Relaxed structures: PtTiNb2S8

In PtTiNb2S8, one Nb atom in 8 (site 2 of 2) was replaced by Zr, Hf or W. All runs used one cell of 48 atoms, in which the atoms and the lattice relaxed.

PtTiNb2S8 (P3m1), relaxed in HSE06+D3(BJ):
{"group": "P3m1", "cell": {"a": 3.368, "c": 21.927}, "sites": [["Nb", "1a", 0, 0, 0.0054], ["Nb", "1a", 0, 0, 0.7482], ["Pt", "1a", 0, 0, 0.251], ["S", "1b", "1/3", "2/3", 0.1918], ["S", "1b", "1/3", "2/3", 0.4316], ["S", "1b", "1/3", "2/3", 0.6794], ["S", "1b", "1/3", "2/3", 0.9364], ["S", "1c", "2/3", "1/3", 0.0742], ["S", "1c", "2/3", "1/3", 0.3102], ["S", "1c", "2/3", "1/3", 0.5593], ["S", "1c", "2/3", "1/3", 0.8172], ["Ti", "1a", 0, 0, 0.4954]]}

Zr substituting for Nb (site 2 of 2) in PtTiNb2S8 (P3m1), 1 in 8, relaxed in r2SCAN+D3(BJ):
{"group": "P3m1", "cell": {"a": 6.885, "c": 22.732}, "sites": [["Nb", "1a", 0, 0, 0.9948], ["Nb", "3d", 0.0002, 0.5001, 0.2521], ["Nb", "3d", 0.5001, 0.0002, 0.9945], ["Pt", "1a", 0, 0, 0.7482], ["Pt", "3d", 0, 0.5, 0.7482], ["S", "1b", "1/3", "2/3", 0.186], ["S", "1b", "1/3", "2/3", 0.4441], ["S", "1b", "1/3", "2/3", 0.6916], ["S", "1b", "1/3", "2/3", 0.9289], ["S", "1c", "2/3", "1/3", 0.0603], ["S", "1c", "2/3", "1/3", 0.3179], ["S", "1c", "2/3", "1/3", 0.5664], ["S", "1c", "2/3", "1/3", 0.8047], ["S", "3d", 0.1666, 0.3332, 0.5663], ["S", "3d", 0.1667, 0.3333, 0.8047], ["S", "3d", 0.1669, 0.3338, 0.0604], ["S", "3d", 0.1707, 0.3414, 0.3186], ["S", "3d", 0.3332, 0.1666, 0.9289], ["S", "3d", 0.3333, 0.1667, 0.6916], ["S", "3d", 0.3336, 0.1668, 0.444], ["S", "3d", 0.3415, 0.1707, 0.1854], ["Ti", "1a", 0, 0, 0.5049], ["Ti", "3d", 0.0001, 0.5, 0.5053], ["Zr", "1a", 0, 0, 0.252]]}

Zr substituting for Nb (site 2 of 2) in PtTiNb2S8 (P3m1), 1 in 8, relaxed in rVV10:
{"group": "P3m1", "cell": {"a": 6.98, "c": 22.783}, "sites": [["Nb", "1a", 0, 0, 0.9946], ["Nb", "3d", 0, 0.5, 0.9944], ["Nb", "3d", 0.0003, 0.5001, 0.2522], ["Pt", "1a", 0, 0, 0.748], ["Pt", "3d", 0, 0.5, 0.748], ["S", "1b", "1/3", "2/3", 0.1854], ["S", "1b", "1/3", "2/3", 0.4438], ["S", "1b", "1/3", "2/3", 0.6903], ["S", "1b", "1/3", "2/3", 0.9279], ["S", "1c", "2/3", "1/3", 0.0608], ["S", "1c", "2/3", "1/3", 0.3186], ["S", "1c", "2/3", "1/3", 0.5672], ["S", "1c", "2/3", "1/3", 0.8057], ["S", "3d", 0.1666, 0.3332, 0.5671], ["S", "3d", 0.1667, 0.3333, 0.8057], ["S", "3d", 0.1669, 0.3338, 0.061], ["S", "3d", 0.1706, 0.3411, 0.3192], ["S", "3d", 0.3331, 0.1666, 0.928], ["S", "3d", 0.3333, 0.1667, 0.6903], ["S", "3d", 0.3337, 0.1668, 0.4438], ["S", "3d", 0.3412, 0.1706, 0.1848], ["Ti", "1a", 0, 0, 0.5051], ["Ti", "3d", 0.0002, 0.5001, 0.5057], ["Zr", "1a", 0, 0, 0.2521]]}

Zr substituting for Nb (site 2 of 2) in PtTiNb2S8 (P3m1), 1 in 8, relaxed in HSE06+D3(BJ):
{"group": "P3m1", "cell": {"a": 6.775, "c": 21.883}, "sites": [["Nb", "1a", 0, 0, 0.9943], ["Nb", "3d", 0.0002, 0.5001, 0.2515], ["Nb", "3d", 0.5, 0, 0.994], ["Pt", "1a", 0, 0, 0.749], ["Pt", "3d", 0, 0.5, 0.749], ["S", "1b", "1/3", "2/3", 0.1827], ["S", "1b", "1/3", "2/3", 0.4419], ["S", "1b", "1/3", "2/3", 0.6901], ["S", "1b", "1/3", "2/3", 0.9255], ["S", "1c", "2/3", "1/3", 0.0626], ["S", "1c", "2/3", "1/3", 0.3202], ["S", "1c", "2/3", "1/3", 0.5691], ["S", "1c", "2/3", "1/3", 0.8077], ["S", "3d", 0.1666, 0.3332, 0.569], ["S", "3d", 0.1667, 0.3333, 0.8077], ["S", "3d", 0.167, 0.334, 0.0628], ["S", "3d", 0.1707, 0.3414, 0.3209], ["S", "3d", 0.3332, 0.1666, 0.9256], ["S", "3d", 0.3333, 0.1667, 0.6901], ["S", "3d", 0.3337, 0.1668, 0.4418], ["S", "3d", 0.3415, 0.1708, 0.1821], ["Ti", "1a", 0, 0, 0.5051], ["Ti", "3d", 0, 0.5, 0.5056], ["Zr", "1a", 0, 0, 0.2515]]}

Hf substituting for Nb (site 2 of 2) in PtTiNb2S8 (P3m1), 1 in 8, relaxed in r2SCAN+D3(BJ):
{"group": "P3m1", "cell": {"a": 6.88, "c": 22.74}, "sites": [["Hf", "1a", 0, 0, 0.2518], ["Nb", "1a", 0, 0, 0.9949], ["Nb", "3d", 0.0002, 0.5001, 0.2519], ["Nb", "3d", 0.0003, 0.5002, 0.9947], ["Pt", "1a", 0, 0, 0.7483], ["Pt", "3d", 0, 0.5, 0.7483], ["S", "1b", "1/3", "2/3", 0.1859], ["S", "1b", "1/3", "2/3", 0.4439], ["S", "1b", "1/3", "2/3", 0.6918], ["S", "1b", "1/3", "2/3", 0.9289], ["S", "1c", "2/3", "1/3", 0.0604], ["S", "1c", "2/3", "1/3", 0.3178], ["S", "1c", "2/3", "1/3", 0.5663], ["S", "1c", "2/3", "1/3", 0.8049], ["S", "3d", 0.1666, 0.3332, 0.5662], ["S", "3d", 0.1667, 0.3333, 0.8049], ["S", "3d", 0.1668, 0.3337, 0.0606], ["S", "3d", 0.1691, 0.3381, 0.318], ["S", "3d", 0.3332, 0.1666, 0.929], ["S", "3d", 0.3333, 0.1667, 0.6918], ["S", "3d", 0.3336, 0.1668, 0.4439], ["S", "3d", 0.3383, 0.1691, 0.1856], ["Ti", "1a", 0, 0, 0.5049], ["Ti", "3d", 0.0001, 0.5, 0.5052]]}

Hf substituting for Nb (site 2 of 2) in PtTiNb2S8 (P3m1), 1 in 8, relaxed in rVV10:
{"group": "P3m1", "cell": {"a": 6.977, "c": 22.791}, "sites": [["Hf", "1a", 0, 0, 0.252], ["Nb", "1a", 0, 0, 0.9947], ["Nb", "3d", 0, 0.5, 0.9944], ["Nb", "3d", 0.0003, 0.5001, 0.2522], ["Pt", "1a", 0, 0, 0.748], ["Pt", "3d", 0, 0.5, 0.748], ["S", "1b", "1/3", "2/3", 0.1854], ["S", "1b", "1/3", "2/3", 0.4437], ["S", "1b", "1/3", "2/3", 0.6902], ["S", "1b", "1/3", "2/3", 0.928], ["S", "1c", "2/3", "1/3", 0.0609], ["S", "1c", "2/3", "1/3", 0.3186], ["S", "1c", "2/3", "1/3", 0.5671], ["S", "1c", "2/3", "1/3", 0.8057], ["S", "3d", 0.1666, 0.3332, 0.5671], ["S", "3d", 0.1667, 0.3333, 0.8057], ["S", "3d", 0.1669, 0.3338, 0.061], ["S", "3d", 0.1691, 0.3383, 0.3189], ["S", "3d", 0.3332, 0.1666, 0.9281], ["S", "3d", 0.3333, 0.1667, 0.6902], ["S", "3d", 0.3336, 0.1668, 0.4437], ["S", "3d", 0.3385, 0.1692, 0.1852], ["Ti", "1a", 0, 0, 0.505], ["Ti", "3d", 0.0002, 0.5001, 0.5056]]}

Hf substituting for Nb (site 2 of 2) in PtTiNb2S8 (P3m1), 1 in 8, relaxed in HSE06+D3(BJ):
{"group": "P3m1", "cell": {"a": 6.772, "c": 21.894}, "sites": [["Hf", "1a", 0, 0, 0.2515], ["Nb", "1a", 0, 0, 0.9942], ["Nb", "3d", 0.0002, 0.5001, 0.2515], ["Nb", "3d", 0.0005, 0.5002, 0.994], ["Pt", "1a", 0, 0, 0.7489], ["Pt", "3d", 0, 0.5, 0.7489], ["S", "1b", "1/3", "2/3", 0.1827], ["S", "1b", "1/3", "2/3", 0.4419], ["S", "1b", "1/3", "2/3", 0.6901], ["S", "1b", "1/3", "2/3", 0.9253], ["S", "1c", "2/3", "1/3", 0.0625], ["S", "1c", "2/3", "1/3", 0.3202], ["S", "1c", "2/3", "1/3", 0.5692], ["S", "1c", "2/3", "1/3", 0.8077], ["S", "3d", 0.1666, 0.3332, 0.5691], ["S", "3d", 0.1667, 0.3333, 0.8077], ["S", "3d", 0.1669, 0.3339, 0.0627], ["S", "3d", 0.1695, 0.3391, 0.3206], ["S", "3d", 0.3333, 0.1666, 0.9256], ["S", "3d", 0.3334, 0.1667, 0.6901], ["S", "3d", 0.3337, 0.1668, 0.4419], ["S", "3d", 0.3392, 0.1696, 0.1823], ["Ti", "1a", 0, 0, 0.5052], ["Ti", "3d", 0.0001, 0.5, 0.5057]]}

W substituting for Nb (site 2 of 2) in PtTiNb2S8 (P3m1), 1 in 8, relaxed in r2SCAN+D3(BJ):
{"group": "P3m1", "cell": {"a": 6.832, "c": 22.796}, "sites": [["Nb", "1a", 0, 0, 0.9954], ["Nb", "3d", 0.0001, 0.5, 0.9956], ["Nb", "3d", 0.5001, 0.0002, 0.2522], ["Pt", "1a", 0, 0, 0.7481], ["Pt", "3d", 0, 0.5, 0.7481], ["S", "1b", "1/3", "2/3", 0.1863], ["S", "1b", "1/3", "2/3", 0.4426], ["S", "1b", "1/3", "2/3", 0.691], ["S", "1b", "1/3", "2/3", 0.9296], ["S", "1c", "2/3", "1/3", 0.0617], ["S", "1c", "2/3", "1/3", 0.3181], ["S", "1c", "2/3", "1/3", 0.5655], ["S", "1c", "2/3", "1/3", 0.8051], ["S", "3d", 0.1636, 0.3272, 0.3174], ["S", "3d", 0.1665, 0.3331, 0.0617], ["S", "3d", 0.1667, 0.3334, 0.8051], ["S", "3d", 0.1667, 0.3335, 0.5656], ["S", "3d", 0.327, 0.1635, 0.1869], ["S", "3d", 0.3332, 0.1666, 0.4427], ["S", "3d", 0.3333, 0.1667, 0.691], ["S", "3d", 0.3336, 0.1668, 0.9295], ["Ti", "1a", 0, 0, 0.5044], ["Ti", "3d", 0.5, 0, 0.5041], ["W", "1a", 0, 0, 0.2523]]}

W substituting for Nb (site 2 of 2) in PtTiNb2S8 (P3m1), 1 in 8, relaxed in rVV10:
{"group": "P3m1", "cell": {"a": 6.93, "c": 22.848}, "sites": [["Nb", "1a", 0, 0, 0.9952], ["Nb", "3d", 0.5001, 0.0001, 0.2523], ["Nb", "3d", 0.5001, 0.0002, 0.9954], ["Pt", "1a", 0, 0, 0.7479], ["Pt", "3d", 0, 0.5, 0.7479], ["S", "1b", "1/3", "2/3", 0.1856], ["S", "1b", "1/3", "2/3", 0.4424], ["S", "1b", "1/3", "2/3", 0.6897], ["S", "1b", "1/3", "2/3", 0.9287], ["S", "1c", "2/3", "1/3", 0.0623], ["S", "1c", "2/3", "1/3", 0.3188], ["S", "1c", "2/3", "1/3", 0.5663], ["S", "1c", "2/3", "1/3", 0.8061], ["S", "3d", 0.1638, 0.3276, 0.3182], ["S", "3d", 0.1665, 0.3331, 0.0621], ["S", "3d", 0.1667, 0.3334, 0.8061], ["S", "3d", 0.1667, 0.3335, 0.5664], ["S", "3d", 0.3274, 0.1637, 0.1862], ["S", "3d", 0.3331, 0.1666, 0.4425], ["S", "3d", 0.3333, 0.1667, 0.6897], ["S", "3d", 0.3336, 0.1668, 0.9286], ["Ti", "1a", 0, 0, 0.5047], ["Ti", "3d", 0.5, 0.0001, 0.5044], ["W", "1a", 0, 0, 0.2524]]}

W substituting for Nb (site 2 of 2) in PtTiNb2S8 (P3m1), 1 in 8, relaxed in HSE06+D3(BJ):
{"group": "P3m1", "cell": {"a": 6.721, "c": 21.927}, "sites": [["Nb", "1a", 0, 0, 0.995], ["Nb", "3d", 0.5001, 0.0002, 0.2516], ["Nb", "3d", 0.5002, 0.0003, 0.9952], ["Pt", "1a", 0, 0, 0.7489], ["Pt", "3d", 0, 0.5, 0.7489], ["S", "1b", "1/3", "2/3", 0.1829], ["S", "1b", "1/3", "2/3", 0.4402], ["S", "1b", "1/3", "2/3", 0.6894], ["S", "1b", "1/3", "2/3", 0.9264], ["S", "1c", "2/3", "1/3", 0.0643], ["S", "1c", "2/3", "1/3", 0.3204], ["S", "1c", "2/3", "1/3", 0.5682], ["S", "1c", "2/3", "1/3", 0.8083], ["S", "3d", 0.1639, 0.3279, 0.3197], ["S", "3d", 0.1665, 0.333, 0.0642], ["S", "3d", 0.1667, 0.3334, 0.8083], ["S", "3d", 0.1668, 0.3335, 0.5683], ["S", "3d", 0.3277, 0.1639, 0.1835], ["S", "3d", 0.3331, 0.1666, 0.4403], ["S", "3d", 0.3333, 0.1667, 0.6894], ["S", "3d", 0.3338, 0.1669, 0.9263], ["Ti", "1a", 0, 0, 0.5045], ["Ti", "3d", 0.5, 0, 0.5042], ["W", "1a", 0, 0, 0.2517]]}
